BiSbSSeTe (C2/m)

This crystal was built from Sb2SSeTe (C2/m; itself made from Sb2Te3 by substitution) by replacing 50% of the Sb by Bi in an ordered pattern.

Structure relaxed by r2SCAN+D3(BJ) in the program VASP. Also run on that structure: the hybrid HSE06+D3(BJ) (VASP) and the hybrid PBE0 (VASP).

Computing times, on virtual CPUs of a shared Intel Xeon server
Method | k-points | One run
r2SCAN+D3(BJ) (VASP) | 6×4×6 | not given
r2SCAN+D3(BJ) (GPAW) | 6×4×6 | 7 min on 8 CPUs
r2SCAN+rVV10 (VASP) | 6×4×6 | not given
OFR2 (VASP) | 6×4×6 | not given
PBE0 (VASP) | 4×2×4 | not given
HSE06+D3(BJ) (VASP) | 4×2×4 | not given
One run is the wall time to compute the 10-atom cell from scratch, at fixed geometry with those k-points, plus any analysis of its bands, orbitals and charges, which differs between methods.

Spin-orbit coupling is left out of the properties listed below, though the crystal holds Bi, Sb and Te. The formation energy's elemental references include the S8 molecule. PBE0 is a global hybrid on PBE. PBE0 typically makes a semiconductor's gap 0.5 eV too wide.

The crystal is monoclinic (C2/m). Its primitive cell in JSON:
{"lattice_angstrom": [[-4.1232, 0.0, 0.0], [0.0, -7.1474, -0.0279], [2.0616, 1.0617, 9.8424]], "species": ["S", "S", "Se", "Se", "Bi", "Bi", "Sb", "Sb", "Te", "Te"], "fractional": [[0.0, 0.0, 0.0], [0.5, 0.5, 0.0], [0.6672, 0.8948, 0.3343], [0.3328, 0.1052, 0.6657], [0.0881, 0.6969, 0.1762], [0.9119, 0.3031, 0.8238], [0.4113, 0.815, 0.8226], [0.5887, 0.185, 0.1774], [0.8215, 0.625, 0.643], [0.1785, 0.375, 0.357]]}

Its r2SCAN+D3(BJ) energy of mixing from Sb2SSeTe and Bi2SSeTe in the C2/m structure is −7 meV/atom.

Band gap (eV): r2SCAN+D3(BJ) gives 0.00, HSE06+D3(BJ) gives 0.17, PBE0 gives 0.62
Formation energy (eV/atom): r2SCAN+D3(BJ) gives −0.333
Volume per atom (Å³): r2SCAN+D3(BJ) gives 28.99

It has no band gap in r2SCAN+D3(BJ).